Orthorhombic HoNiSi from first principles

The starting structure is Materials Project mp-1212133.

Method
VASP relaxed the atoms and the lattice in PBE, with PBE PAW potentials (Si, Ni_pv, Ho_3), a 520 eV cutoff, Gaussian smearing of 0.1 eV and 4×6×4 k-points along the computed cell's own vectors. The spins are collinear and spin–orbit coupling is left out, so no moment has an orbital part. An atom's moment is the part within a sphere round it, so the atoms' moments needn't add up to the cell's.

Computing times, on virtual CPUs of a shared Intel Xeon server
Method | k-points | Work | Runs | Total CPU time
PBE (VASP) | 4×6×4 | 1 cell of 12 atoms, relaxed | 6 | 6.9 h
A total includes any relaxation, mostly from another method's geometry, and further runs for band edges, spin states, other properties or references, whose cells and meshes can differ.

The 4f electrons of Ho are frozen in the core, as in Ho³⁺, so no computed moment includes theirs. By Hund's rules the free ion has 10 μB, from spin and orbit together, and a crystal's field can lower that. The PBE formation energy is against the pure elements, each relaxed by the same method, and has no fitted corrections. In a test on known compounds, such values lay typically 0.05 eV per atom from measured enthalpies, and over 0.18 in one case of ten. It doesn't show whether the crystal is stable against other compounds.

Structure
The crystal is orthorhombic, Pnma (No. 62), with a = 6.827 Å, b = 4.149 Å, c = 7.118 Å. These and the sites are of the conventional cell, and the computed one has 12 atoms.

Element | Site | Position | Spin moment in PBE, without the 4f electrons of Ho (μB)
Si | 4c | 0.1910, 3/4, 0.0882 | 0.00
Ni | 4c | 0.1879, 1/4, 0.9178 | 0.00
Ho | 4c | 0.4903, 1/4, 0.2010 | 0.00

Results
Net spin moment of the 12-atom cell, without the 4f electrons of Ho: PBE gives 0.00 μB
Formation energy: PBE gives −0.831 eV/atom
Volume: PBE gives 16.80 Å³ per atom

In PBE the state given has no atom with a moment of 0.1 μB or more, and no gap or one of under 0.1 eV. Its spins started with sizes of 1.5 μB on Ni. The crystal was first relaxed from a start with parallel spins, and two other patterns of signs were then tried at that geometry. Both ended with much the same moments as the first. An order that wasn't tried may lie lower. The relaxation kept the symmetry of the atoms and their starting spins. Any distortions of under 0.02 Å were then averaged out.